Relaxed structures: SnHf2SiO8

In SnHf2SiO8, one Hf atom in 6 (site 2 of 2) was replaced by Al or Bi. All runs used one cell of 36 atoms, in which the atoms and the lattice relaxed.

Al substituting for Hf (site 2 of 2) in SnHf2SiO8 (Pmmm), 1 in 6, spin-polarized, relaxed in PBE (VASP):
{"group": "Pmmm", "cell": {"a": 6.617, "b": 6.682, "c": 9.255}, "sites": [["Al", "1f", 0.5, 0.5, 0], ["Hf", "1d", 0.5, 0, 0.5], ["Hf", "2s", 0.5, 0, 0.1621], ["Hf", "2t", 0.5, 0.5, 0.3245], ["O", "2j", 0.1949, 0, 0.5], ["O", "2l", 0.2778, 0.5, 0.5], ["O", "2m", 0, 0.3252, 0], ["O", "2o", 0.5, 0.2124, 0], ["O", "4u", 0, 0.3252, 0.3305], ["O", "4v", 0.5, 0.1968, 0.3322], ["O", "4w", 0.1953, 0, 0.1662], ["O", "4x", 0.2831, 0.5, 0.1607], ["Si", "1g", 0, 0.5, 0.5], ["Si", "2r", 0, 0.5, 0.1621], ["Sn", "1a", 0, 0, 0], ["Sn", "2q", 0, 0, 0.3328]]}

Bi substituting for Hf (site 2 of 2) in SnHf2SiO8 (Pmmm), 1 in 6, spin-polarized, relaxed in PBE (VASP):
{"group": "Pmmm", "cell": {"a": 6.688, "b": 6.801, "c": 9.397}, "sites": [["Bi", "1f", 0.5, 0.5, 0], ["Hf", "1d", 0.5, 0, 0.5], ["Hf", "2s", 0.5, 0, 0.1702], ["Hf", "2t", 0.5, 0.5, 0.3365], ["O", "2j", 0.1965, 0, 0.5], ["O", "2l", 0.2889, 0.5, 0.5], ["O", "2m", 0, 0.3258, 0], ["O", "2o", 0.5, 0.1852, 0], ["O", "4u", 0, 0.325, 0.3405], ["O", "4v", 0.5, 0.1972, 0.3338], ["O", "4w", 0.1945, 0, 0.1679], ["O", "4x", 0.2685, 0.5, 0.1813], ["Si", "1g", 0, 0.5, 0.5], ["Si", "2r", 0, 0.5, 0.1694], ["Sn", "1a", 0, 0, 0], ["Sn", "2q", 0, 0, 0.3347]]}

Bi substituting for Hf (site 2 of 2) in SnHf2SiO8 (Pmmm), 1 in 6, spin-polarized, relaxed in r2SCAN (VASP):
{"group": "Pmmm", "cell": {"a": 6.607, "b": 6.722, "c": 9.322}, "sites": [["Bi", "1f", 0.5, 0.5, 0], ["Hf", "1d", 0.5, 0, 0.5], ["Hf", "2s", 0.5, 0, 0.1704], ["Hf", "2t", 0.5, 0.5, 0.3364], ["O", "2j", 0.1956, 0, 0.5], ["O", "2l", 0.2861, 0.5, 0.5], ["O", "2m", 0, 0.3245, 0], ["O", "2o", 0.5, 0.1854, 0], ["O", "4u", 0, 0.3237, 0.3396], ["O", "4v", 0.5, 0.1976, 0.3339], ["O", "4w", 0.1939, 0, 0.1677], ["O", "4x", 0.269, 0.5, 0.1805], ["Si", "1g", 0, 0.5, 0.5], ["Si", "2r", 0, 0.5, 0.1698], ["Sn", "1a", 0, 0, 0], ["Sn", "2q", 0, 0, 0.3346]]}
